Crystal record: YV2CoH6 (Amm2)

YV2CoH6 was built from ScV2CoH6 (Amm2; itself made from ZrCoH3 by substitution) by replacing Sc by Y.

Method
LDA: plane-wave DFT, gave the structure
PET-OMat-S: machine-learned potential, relaxed for itself

Computing times, on virtual CPUs of a shared Intel Xeon (Granite Rapids) server
Method | k-points | One run
LDA | 7×10×10 | 65 s on 8 CPUs
PET-OMat-S | n/a | under 1 s on 1 CPU
One run is the wall time to compute the 10-atom cell from scratch, at fixed geometry with those k-points, plus any analysis of its bands, orbitals and charges, which differs between methods.

A machine-learned potential finds that this structure, once disturbed, distorts and gains at least 37 meV per atom. The density of states is a broadened average over interpolated bands, and can be 20% or more from the value at the Fermi level itself. Bulk YV2CoH6 was computed with parallel spins. At its relaxed geometry under LDA, the lower of two antiparallel starts ends within 15 meV per magnetic atom, so the true order is left open.

Structure
The crystal is orthorhombic (Amm2). Its primitive cell in JSON:
{"lattice_angstrom": [[4.4082, 0.0, 0.0], [0.0, 1.6544, 5.2112], [0.0, -1.6544, 5.2112]], "species": ["H", "H", "H", "H", "H", "H", "Y", "V", "V", "Co"], "fractional": [[0.5, 0.4449, 0.4449], [0.186, 0.8166, 0.8166], [0.814, 0.8166, 0.8166], [0.8045, 0.1913, 0.1913], [0.1955, 0.1913, 0.1913], [0.0, 0.5485, 0.5485], [0.5, 0.6494, 0.6494], [0.5, 0.9165, 0.9165], [0.0, 0.3613, 0.3613], [0.0, 0.0636, 0.0636]]}

Properties
Property | Method and value
Formation energy (eV/atom) | LDA gives −0.307, PET-OMat-S gives −0.147
Spin moment per atom (μB) | LDA gives 0.08
Volume per atom (Å³) | LDA gives 7.60, PET-OMat-S gives 8.17
Density of states at E_F (states/eV per atom) | LDA gives 0.50

It has no band gap in LDA, and the states at the Fermi level are mainly V d and Co d. r2SCAN+rVV10 in a DFT program has no result, as its electronic state failed the program's own checks.

Stability
At 0 K, PET-OMat-S finds it unstable, with imaginary vibration at the zone centre (down to 545i cm⁻¹).